Computed properties of Rh2SiGe (P21/c)

This crystal was built from RhGe (Pnma) by making a 2 + 2 superlattice of Ge and Si (010) planes.

Method
Structure relaxed by r2SCAN in a DFT program. Relaxed separately: the machine-learned potential SevenNet-0.

Computing times, on virtual CPUs of a shared Intel Xeon (Granite Rapids) server
Method | k-points | One run
r2SCAN | 5×5×5 | 2.6 min on 2 CPUs
SevenNet-0 | n/a | under 1 s on 1 CPU
One run is the wall time to compute the 16-atom cell from scratch, at fixed geometry with those k-points, plus any analysis of its bands, orbitals and charges, which differs between methods.

The density of states is a broadened average over interpolated bands, and can be 20% or more from the value at the Fermi level itself.

Structure
The crystal is monoclinic (P21/c). Its primitive cell in fractional coordinates:
a, b, c = 5.562, 6.314, 6.581 Å; α, β, γ = 90°, 90.09°, 90°
Si 0.1858 0.5557 0.6226
Si 0.8142 0.4443 0.3774
Si 0.6858 0.9443 0.6226
Si 0.3142 0.0557 0.3774
Ge 0.1889 0.5763 0.1243
Ge 0.8111 0.4237 0.8757
Ge 0.6889 0.9237 0.1243
Ge 0.3111 0.0763 0.8757
Rh 0.0047 0.204 0.606
Rh 0.0043 0.2009 0.148
Rh 0.9957 0.7991 0.852
Rh 0.9953 0.796 0.394
Rh 0.5047 0.296 0.606
Rh 0.5043 0.2991 0.148
Rh 0.4957 0.7009 0.852
Rh 0.4953 0.704 0.394

Properties
Property | r2SCAN | SevenNet-0
Formation energy (eV/atom) | −0.707 | −0.701
Volume per atom (Å³) | 14.44 | 14.77
Bulk modulus (GPa) | n/a | 132
Density of states within 0.4 eV of E_F (states/eV per atom) | 0.39 | n/a

It has no band gap in r2SCAN.

Stability
At 0 K, SevenNet-0 finds no imaginary vibration at the zone centre.